Orthorhombic HfTiGe2 from first principles

This crystal was derived from HfTiSi2 (Pmn21; itself made from TiSi by substitution) by replacing Si by Ge.

Method
GPAW relaxed the cell in PBE, with GPAW's PBE PAW data sets, plane waves to 550 eV, Gaussian smearing of 0.1 eV. A copy was also relaxed with the machine-learned potential PET-OMAD-S.

Computing times, on virtual CPUs of a shared server
Method | k-points | One run
PBE (GPAW) | 10×6×7 | 3.4 min on 8 CPUs
r2SCAN (VASP) | 10×6×7 | not given
PET-OMAD-S | n/a | under 1 s on 1 CPU
One run is the wall time to compute the 8-atom cell from scratch, at fixed geometry with those k-points, plus any analysis of its bands, orbitals and charges, which differs between methods.

The density of states is a broadened average over interpolated bands, and can be 20% or more from the value at the Fermi level itself. The orbitals' densities at the program's own Fermi level add up to more than the PBE density of states. Two such values in three are over 10% too low, and some by half.

Structure
{"space_group": "Pmn21 (No. 31)", "abc_angstrom": [3.861, 6.847, 5.265], "angles": [90, 90, 90], "sites": [["Ge", "2a", 0, 0.1878, 0.8402], ["Ge", "2a", 0, 0.714, 0.6584], ["Ti", "2a", 0, 0.0731, 0.3657], ["Hf", "2a", 0, 0.5722, 0.1358]]}

Stability
At 0 K, PET-OMAD-S finds no imaginary vibration in a supercell of 64 atoms.

Properties
Property | PBE | PET-OMAD-S
Formation energy (eV/atom) | −0.605 | −0.701
Volume per atom (Å³) | 17.40 | 16.74
Bulk modulus (GPa) | n/a | 128
Density of states at E_F (states/eV per atom) | 0.27 | n/a

It has no band gap in PBE, and the states at the Fermi level are mainly Ti d and Hf d.